IrAgCu4 (Pm)

This crystal was built from NiAgCu4 (Pm; itself made from Cu by substitution) by replacing Ni by Ir.

Method
The geometry is from PBEsol (VASP, 500 eV cutoff) under symmetry constraints. Values from the machine-learned potential SevenNet-l3i5 follow a separate relaxation.

Computing times, on virtual CPUs of a shared server
Method | k-points | One run
PBEsol (VASP) | 8×13×6 | 2.9 min on 2 CPUs
SevenNet-l3i5 | n/a | under 1 s on 1 CPU
One run is the wall time to compute the 6-atom cell from scratch, at fixed geometry with those k-points, plus any analysis of its bands, orbitals and charges, which differs between methods.

The density of states is a broadened average over interpolated bands, and can be 20% or more from the value at the Fermi level itself.

Structure
The crystal is monoclinic (Pm). Its primitive cell in POSCAR format:
IrAgCu4
1.0
4.445 0 0.1927
0 2.6772 0
0.271 0 6.4357
Ir Cu Ag
1 4 1
Direct
0.305 0 0.3339
0.0051 0 0.9983
0.4966 0.5 0.0074
0.8119 0.5 0.3154
0.1887 0.5 0.6771
0.6927 0 0.6679

Properties
Property | Method and value
Formation energy (eV/atom) | PBEsol gives 0.113, SevenNet-l3i5 gives 0.136
Volume per atom (Å³) | PBEsol gives 12.74, SevenNet-l3i5 gives 13.38
Bulk modulus (GPa) | SevenNet-l3i5 gives 160
Density of states at E_F (states/eV per atom) | PBEsol gives 0.55

It has no band gap in PBEsol, and the states at the Fermi level are mainly Ir d and Cu d.

Stability
At 0 K, SevenNet-l3i5 finds no imaginary vibration in a supercell of 48 atoms. In PBEsol it is unstable against its elements.